Crystal record: K5Cl3Br2 (Immm)

The starting structure is that of KCl (Fm-3m), with 2/5 of the Cl replaced by Br in one ordered arrangement.

Method
GPAW relaxed the cell in PBEsol, with GPAW's PBE PAW data sets, plane waves to 500 eV, Gaussian smearing of 0.02 eV. A copy was also relaxed with the machine-learned potential PET-OMat-S.

Computing times, on virtual CPUs of a shared server
Method | k-points | One run
PBEsol (GPAW) | 6×6×6 | 12 min on 4 CPUs
PET-OMat-S | n/a | under 1 s on 1 CPU
One run is the wall time to compute the 10-atom cell from scratch, at fixed geometry with those k-points, plus any analysis of its bands, orbitals and charges, which differs between methods.

The formation energy's elemental references include the Br2 molecule.

Properties
Property | Method and value
Band gap (eV) | PBEsol gives 4.58
Formation energy (eV/atom) | PBEsol gives −1.945, PET-OMat-S gives −2.006
Volume per atom (Å³) | PBEsol gives 31.96, PET-OMat-S gives 34.63
Bulk modulus (GPa) | PBEsol gives 18, PET-OMat-S gives 14
Harmonic-mean electron mass (m_e) | PBEsol gives 0.407
Shear modulus (GPa) | PBEsol gives 9, PET-OMat-S gives 8
Highest TO phonon at Γ (cm⁻¹) | PBEsol gives 167, PET-OMat-S gives 158

In PBEsol the gap is direct; the valence edge is mainly Br p.

Experiment
A sample of this composition has been made, with a cell that fits Fm-3m (Cordero-Borboa et al., 2005).

Stability
At 0 K, PBEsol finds no imaginary vibration at the zone centre.

Structure
The crystal is orthorhombic (Immm). Its primitive cell in POSCAR format:
K5Cl3Br2
1.0
-4.4742 0 0
0 6.3592 0
2.2371 -3.1796 -11.2321
Cl K Br
3 5 2
Direct
0.5968 0.0968 0.1935
0 0.5 0
0.4032 0.9032 0.8065
0.5959 0.5959 0.1917
0 0 0
0.4041 0.4041 0.8083
0.8056 0.8056 0.6111
0.1944 0.1944 0.3889
0.8003 0.3003 0.6006
0.1997 0.6997 0.3994